Relaxed structures: NbPd3Zn2

Films of NbPd3Zn2 with (110) faces were cut to different thicknesses. Each has the bulk's composition, and bare surfaces. The in-plane lattice was held at the bulk's, and all atoms relaxed.

NbPd3Zn2 (P4/mmm), relaxed in r2SCAN+rVV10:
{"group": "P4/mmm", "cell": {"a": 2.843, "c": 10.73}, "sites": [["Nb", "1a", 0, 0, 0], ["Pd", "1d", 0.5, 0.5, 0.5], ["Pd", "2h", 0.5, 0.5, 0.1864], ["Zn", "2g", 0, 0, 0.3431]]}

The (110) surface of NbPd3Zn2 (P4/mmm), 4.0 Å film, relaxed in r2SCAN:
12
Lattice="10.7904 0 0 0 4.0335 0 0 0 15.0088" pbc="T T F"
Zn 3.719 2.017 6.429
Zn 7.071 2.017 6.429
Pd 5.395 0 6.541
Pd 2.032 0 6.561
Pd 8.759 0 6.561
Nb 0 2.017 6.64
Nb 0 0 8.368
Pd 2.032 2.017 8.447
Pd 8.759 2.017 8.447
Pd 5.395 2.017 8.468
Zn 3.719 0 8.579
Zn 7.071 0 8.579

The (110) surface of NbPd3Zn2 (P4/mmm), 4.0 Å film, relaxed in PBEsol:
12
Lattice="10.7673 0 0 0 4.0021 0 0 0 15.0088" pbc="T T F"
Zn 3.702 2.001 6.44
Zn 7.065 2.001 6.44
Pd 1.997 0 6.57
Pd 5.384 0 6.554
Pd 8.77 0 6.57
Nb 0 2.001 6.635
Nb 0 0 8.374
Pd 1.997 2.001 8.439
Pd 8.77 2.001 8.439
Pd 5.384 2.001 8.455
Zn 3.702 0 8.569
Zn 7.065 0 8.569

The (110) surface of NbPd3Zn2 (P4/mmm), 4.0 Å film, relaxed in r2SCAN+rVV10:
12
Lattice="10.7351 0 0 0 4.0198 0 0 0 15.0088" pbc="T T F"
Zn 3.702 2.01 6.423
Zn 7.033 2.01 6.423
Pd 5.368 0 6.542
Pd 2.026 0 6.563
Pd 8.709 0 6.563
Nb 0 2.01 6.629
Nb 0 0 8.379
Pd 2.026 2.01 8.446
Pd 8.709 2.01 8.446
Pd 5.368 2.01 8.467
Zn 3.702 0 8.586
Zn 7.033 0 8.586

The (110) surface of NbPd3Zn2 (P4/mmm), 6.0 Å film, relaxed in r2SCAN:
18
Lattice="10.7904 0 0 0 4.0335 0 0 0 17.0176" pbc="T T F"
Zn 3.709 2.017 6.39
Zn 7.082 2.017 6.39
Pd 5.395 0 6.528
Pd 2.035 0 6.554
Pd 8.755 0 6.554
Nb 0 2.017 6.729
Nb 0 0 8.509
Zn 3.725 0 8.509
Zn 7.065 0 8.509
Pd 2.047 2.017 8.509
Pd 5.395 2.017 8.509
Pd 8.743 2.017 8.509
Nb 0 2.017 10.288
Pd 2.035 0 10.463
Pd 5.395 0 10.49
Pd 8.755 0 10.463
Zn 3.709 2.017 10.627
Zn 7.082 2.017 10.627

The (110) surface of NbPd3Zn2 (P4/mmm), 6.0 Å film, relaxed in PBEsol:
18
Lattice="10.7673 0 0 0 4.0021 0 0 0 17.0176" pbc="T T F"
Zn 3.693 2.001 6.41
Zn 7.074 2.001 6.41
Pd 2.004 0 6.568
Pd 5.384 0 6.551
Pd 8.763 0 6.568
Nb 0 2.001 6.709
Nb 0 0 8.509
Zn 3.705 0 8.509
Zn 7.063 0 8.509
Pd 2.004 2.001 8.509
Pd 5.384 2.001 8.509
Pd 8.763 2.001 8.509
Nb 0 2.001 10.309
Pd 2.004 0 10.45
Pd 5.384 0 10.466
Pd 8.763 0 10.45
Zn 3.693 2.001 10.608
Zn 7.074 2.001 10.608

The (110) surface of NbPd3Zn2 (P4/mmm), 6.0 Å film, relaxed in r2SCAN+rVV10:
18
Lattice="10.7351 0 0 0 4.0198 0 0 0 17.0176" pbc="T T F"
Zn 3.69 2.01 6.392
Zn 7.045 2.01 6.392
Pd 5.368 0 6.531
Pd 2.023 0 6.556
Pd 8.712 0 6.556
Nb 0 2.01 6.716
Nb 0 0 8.509
Zn 3.707 0 8.509
Zn 7.028 0 8.509
Pd 2.036 2.01 8.509
Pd 5.368 2.01 8.509
Pd 8.699 2.01 8.509
Nb 0 2.01 10.302
Pd 2.023 0 10.461
Pd 5.368 0 10.487
Pd 8.712 0 10.461
Zn 3.69 2.01 10.626
Zn 7.045 2.01 10.626

The (110) surface of NbPd3Zn2 (P4/mmm), 8.0 Å film, relaxed in r2SCAN:
24
Lattice="10.7904 0 0 0 4.0335 0 0 0 19.0264" pbc="T T F"
Zn 3.693 2.017 6.386
Zn 7.097 2.017 6.386
Pd 5.395 0 6.488
Pd 1.996 0 6.556
Pd 8.794 0 6.556
Nb 0 2.017 6.724
Zn 3.73 0 8.475
Zn 7.061 0 8.475
Pd 2.05 2.017 8.503
Pd 5.395 2.017 8.492
Pd 8.741 2.017 8.503
Nb 0 0 8.553
Pd 2.05 0 10.524
Pd 5.395 0 10.535
Pd 8.741 0 10.524
Nb 0 2.017 10.473
Zn 3.73 2.017 10.552
Zn 7.061 2.017 10.552
Nb 0 0 12.303
Pd 1.996 2.017 12.471
Pd 5.395 2.017 12.538
Pd 8.794 2.017 12.471
Zn 3.693 0 12.64
Zn 7.097 0 12.64

The (110) surface of NbPd3Zn2 (P4/mmm), 8.0 Å film, relaxed in PBEsol:
24
Lattice="10.7673 0 0 0 4.0021 0 0 0 19.0264" pbc="T T F"
Zn 3.681 2.001 6.409
Zn 7.086 2.001 6.409
Pd 5.384 0 6.521
Pd 1.976 0 6.579
Pd 8.791 0 6.579
Nb 0 2.001 6.727
Zn 3.713 0 8.487
Zn 7.054 0 8.487
Pd 2.02 2.001 8.51
Pd 5.384 2.001 8.501
Pd 8.748 2.001 8.51
Nb 0 0 8.558
Pd 2.02 0 10.516
Pd 5.384 0 10.525
Pd 8.748 0 10.516
Nb 0 2.001 10.469
Zn 3.713 2.001 10.54
Zn 7.054 2.001 10.54
Nb 0 0 12.299
Pd 1.976 2.001 12.448
Pd 8.791 2.001 12.448
Pd 5.384 2.001 12.505
Zn 3.681 0 12.618
Zn 7.086 0 12.618

The (110) surface of NbPd3Zn2 (P4/mmm), 8.0 Å film, relaxed in r2SCAN+rVV10:
24
Lattice="10.7351 0 0 0 4.0198 0 0 0 19.0264" pbc="T T F"
Zn 3.675 2.01 6.388
Zn 7.06 2.01 6.388
Pd 5.368 0 6.495
Pd 1.99 0 6.561
Pd 8.745 0 6.561
Nb 0 2.01 6.718
Zn 3.712 0 8.479
Zn 7.023 0 8.479
Pd 2.041 2.01 8.506
Pd 5.368 2.01 8.494
Pd 8.694 2.01 8.506
Nb 0 0 8.554
Pd 2.041 0 10.52
Pd 5.368 0 10.533
Pd 8.694 0 10.52
Nb 0 2.01 10.472
Zn 3.712 2.01 10.547
Zn 7.023 2.01 10.547
Nb 0 0 12.308
Pd 1.99 2.01 12.466
Pd 5.368 2.01 12.531
Pd 8.745 2.01 12.466
Zn 3.675 0 12.638
Zn 7.06 0 12.638
